KTl2AsO4 (I-42m)

KTl2AsO4 was derived from KAg2AsO4 (I-42m) by replacing Ag by Tl.

How was it computed?
Structure relaxed by PBEsol in our DFT code. Also run on that structure: the hybrid HSE06 (VASP). Relaxed separately: the machine-learned potential SevenNet-l3i5 and r2SCAN (VASP).

Computing times, on virtual CPUs of a shared Intel Xeon (Granite Rapids) server
Method | k-points | One run
PBEsol (our DFT code) | 6×6×6 | 41 s on 1 CPU
r2SCAN (VASP) | 6×6×6 | not given
HSE06 (VASP) | 3×3×3 | not given
SevenNet-l3i5 | n/a | under 1 s on 1 CPU
One run is the wall time to compute the 8-atom cell from scratch, at fixed geometry with those k-points, plus any analysis of its bands, orbitals and charges, which differs between methods.

A machine-learned potential finds that this structure, once disturbed, distorts and gains at least 18 meV per atom. Spin-orbit coupling is left out of the properties listed below, though the crystal holds Tl.

What does the calculation predict?
Property | PBEsol | HSE06 | SevenNet-l3i5 | r2SCAN
Band gap (eV) | 0.55 | 1.36 | n/a | 0.93
Formation energy (eV/atom) | −1.225 | n/a | −1.235 | −1.360
Volume per atom (Å³) | 19.23 | n/a | 20.62 | 19.58
Harmonic-mean electron mass (m_e) | 0.507 | n/a | n/a | 0.509
Harmonic-mean hole mass (m_e) | 0.40 | n/a | n/a | 0.46
Highest TO phonon at Γ (cm⁻¹) | 747 | n/a | 715 | 783

In PBEsol the gap is indirect; the valence edge is mainly O p and Tl s; the conduction edge is mainly Tl p. Local-orbital LDA in the program CP2K disagrees on the band gap, giving 0.20 eV.

What is known of its stability?
At 0 K, PBEsol finds it unstable against strain.

Where are the atoms?
The crystal is tetragonal (I-42m). Its primitive cell in POSCAR format:
KTl2AsO4
1.0
-3.3508 3.3508 3.4251
3.3508 -3.3508 3.4251
3.3508 3.3508 -3.4251
O K As Tl
4 1 1 2
Direct
0.7075 0.0024 0
0.9976 0.9976 0.7051
0.2925 0.2925 0.2949
0.0024 0.7075 0
0.5 0.5 0
0 0 0
0.75 0.25 0.5
0.25 0.75 0.5